Pt12AlSi3 (P4/mmm)

This crystal was derived from Ni12AlSi3 (P4/mmm) by replacing Ni by Pt.

How was it computed?
Our DFT code relaxed the cell in r2SCAN, with our DFT code's soft PAW datasets, plane waves to 500 eV, Gaussian smearing of 0.1 eV. A copy was also relaxed with the hybrid HSE06 (our DFT code) and PBEsol (our DFT code).

Computing times, on virtual CPUs of a shared AMD EPYC server
Method | k-points | One run
r2SCAN (our DFT code) | 9×9×2 | 87 s on 1 CPU
r2SCAN (VASP) | 9×9×2 | not given
PBEsol (our DFT code) | 9×9×2 | 50 s on 1 CPU
mBEEF (VASP) | 9×9×2 | not given
r2SCAN (our DFT code, second run) | 9×9×2 | 61 s on 1 CPU
HSE06 (our DFT code) | 9×9×2 | 76 s on 12 CPUs
HSE12 (our DFT code) | 9×9×2 | 2 min on 12 CPUs
One run is the wall time to compute the 16-atom cell from scratch, at fixed geometry with those k-points, plus any analysis of its bands, orbitals and charges, which differs between methods.

A machine-learned potential finds that this structure, once disturbed, distorts and gains at least 105 meV per atom. HSE06 tends to make a metal's bands too wide and its moments too large, so a GGA is often nearer to measurement. The density of states is a broadened average over interpolated bands, and can be 20% or more from the value at the Fermi level itself.

Where are the atoms?
data_Pt12AlSi3
_symmetry_space_group_name_H-M 'P4/mmm'
_symmetry_Int_Tables_number 123
_cell_length_a 3.88
_cell_length_b 3.88
_cell_length_c 15.57
_cell_angle_alpha 90
_cell_angle_beta 90
_cell_angle_gamma 90
loop_
_atom_site_label
_atom_site_fract_x
_atom_site_fract_y
_atom_site_fract_z
Al1 0.5 0.5 0
Si1 0.5 0.5 0.5
Si2 0.5 0.5 0.2413
Pt1 0 0 0
Pt2 0 0 0.5
Pt3 0 0 0.2532
Pt4 0 0.5 0.1272
Pt5 0 0.5 0.377

What is known of its stability?
At 0 K, PBEsol finds it unstable against strain.

What does the calculation predict?
Formation energy (eV/atom): r2SCAN gives −0.433, HSE06 gives −0.566, PBEsol gives −0.472
Volume per atom (Å³): r2SCAN gives 14.65, HSE06 gives 14.53, PBEsol gives 14.47
Density of states within 0.4 eV of E_F (states/eV per atom): r2SCAN gives 0.37, HSE06 gives 0.29, PBEsol gives 0.39
Highest phonon at Γ (cm⁻¹): PBEsol gives 269

It has no band gap in r2SCAN, and the states at the Fermi level are mainly Pt d. It has none in HSE06 or HSE12 either.